Relaxed structures: Ba2RuSnO6

In Ba2RuSnO6, one Sn atom in 4 was replaced by Cr, In or Sb. All runs used one cell of 40 atoms, in which the atoms and the lattice relaxed.

Cr substituting for Sn in Ba2RuSnO6 (P4/mmm), 1 in 4, spin-polarized, relaxed in PBEsol:
{"group": "I4/mmm", "cell": {"a": 8.003, "c": 16.198}, "sites": [["Ba", "16m", 0.2473, 0.2473, 0.1265], ["Cr", "2a", 0, 0, 0], ["O", "4e", 0, 0, 0.1208], ["O", "4e", 0, 0, 0.3703], ["O", "8g", 0, 0.5, 0.1272], ["O", "8i", 0, 0.2439, 0], ["O", "8j", 0, 0.2497, 0.5], ["O", "16n", 0, 0.251, 0.2489], ["Ru", "4d", 0, 0.5, 0.25], ["Ru", "4e", 0, 0, 0.2461], ["Sn", "2b", 0, 0, 0.5], ["Sn", "4c", 0, 0.5, 0]]}

Sb substituting for Sn in Ba2RuSnO6 (P4/mmm), 1 in 4, spin-polarized, relaxed in PBEsol:
{"group": "I4/mmm", "cell": {"a": 8.033, "c": 16.447}, "sites": [["Ba", "16m", 0.2486, 0.2486, 0.1306], ["O", "4e", 0, 0, 0.1275], ["O", "4e", 0, 0, 0.3778], ["O", "8g", 0, 0.5, 0.126], ["O", "8i", 0, 0.2506, 0], ["O", "8j", 0, 0.2449, 0.5], ["O", "16n", 0, 0.25, 0.251], ["Ru", "4d", 0, 0.5, 0.25], ["Ru", "4e", 0, 0, 0.2502], ["Sb", "2b", 0, 0, 0.5], ["Sn", "2a", 0, 0, 0], ["Sn", "4c", 0, 0.5, 0]]}
